Ti6AlSn (P-6m2)

This crystal was derived from Ti3Al (P63/mmc) by making a 1 + 1 superlattice of Al and Sn (0001) planes.

Structure relaxed by r2SCAN in the program VASP. Also run on that structure: LDA (Quantum ESPRESSO). Relaxed separately: PBEsol (VASP) and the machine-learned potential SevenNet-0.

Computing times, on virtual CPUs of a shared Intel Xeon server
Method | k-points | One run
r2SCAN (VASP) | 7×7×7 | not given
r2SCAN (GPAW) | 7×7×7 | 11 min on 8 CPUs
PBEsol (VASP) | 7×7×7 | not given
LDA (Quantum ESPRESSO) | 7×7×7 | not given
rSCAN (VASP) | 7×7×7 | not given
SevenNet-0 | n/a | under 1 s on 1 CPU
One run is the wall time to compute the 8-atom cell from scratch, at fixed geometry with those k-points, plus any analysis of its bands, orbitals and charges, which differs between methods.

The density of states is a broadened average over interpolated bands, and can be 20% or more from the value at the Fermi level itself.

The crystal is hexagonal, P-6m2 (No. 187), with a = 5.826 Å, c = 4.698 Å. Its sites are Sn 1b (0, 0, 1/2); Al 1c (1/3, 2/3, 0); Ti 3k (0.0050, 0.5025, 1/2), 3j (0.3341, 0.1671, 0).

Property | Method and value
Formation energy (eV/atom) | r2SCAN gives −0.311, PBEsol gives −0.312, SevenNet-0 gives −0.338
Volume per atom (Å³) | r2SCAN gives 17.26, PBEsol gives 16.75, SevenNet-0 gives 17.41
Bulk modulus (GPa) | SevenNet-0 gives 111
Density of states within 0.4 eV of E_F (states/eV per atom) | r2SCAN gives 0.97, PBEsol gives 1.11, LDA gives 1.17

It has no band gap in r2SCAN, and the states at the Fermi level are mainly Ti d.

At 0 K, SevenNet-0 finds no imaginary vibration in a supercell of 64 atoms.